NbReS2Se2 (Cm)

NbReS2Se2 was built from NbWS2Se2 (Cm; itself made from WS2 by substitution) by replacing W by Re.

Method
Our DFT code relaxed the cell in PBE+D3(BJ), with our DFT code's soft PAW datasets, plane waves to 420 eV, Gaussian smearing of 0.1 eV.

Computing times, on virtual CPUs of a shared Intel Xeon (Granite Rapids) server
Method | k-points | One run
PBE+D3(BJ) (our DFT code) | 10×6×10 | 2.8 min on 2 CPUs
r2SCAN+rVV10 (VASP) | 10×6×10 | not given
One run is the wall time to compute the 6-atom cell from scratch, at fixed geometry with those k-points, plus any analysis of its bands, orbitals and charges, which differs between methods.

Spin-orbit coupling is left out of the properties listed below, though the crystal holds Re. The formation energy's elemental references include the S8 molecule.

Structure
The crystal is monoclinic (Cm). Its primitive cell in POSCAR format:
NbReS2Se2
1.0
0 3.2407 0
0.7947 0 -5.5592
-6.2538 -1.6204 0.0671
S Se Nb Re
2 2 1 1
Direct
0.8692 0.6306 0.7384
0.374 0.1166 0.7481
0.1368 0.7197 0.2736
0.634 0.2067 0.268
0.4957 0.4994 0.9914
0.9964 0.9957 0.9927

Nb has 3 S at 2.44 to 2.45 and 3 Se at 2.56 to 2.57 Å; Re has 3 S at 2.40 and 3 Se at 2.51 to 2.52 Å.

Properties
Band gap (eV): PBE+D3(BJ) gives 0.46
Formation energy (eV/atom): PBE+D3(BJ) gives −0.851
Volume per atom (Å³): PBE+D3(BJ) gives 18.75
Harmonic-mean hole mass (m_e): PBE+D3(BJ) gives 0.78

In PBE+D3(BJ) the gap is indirect.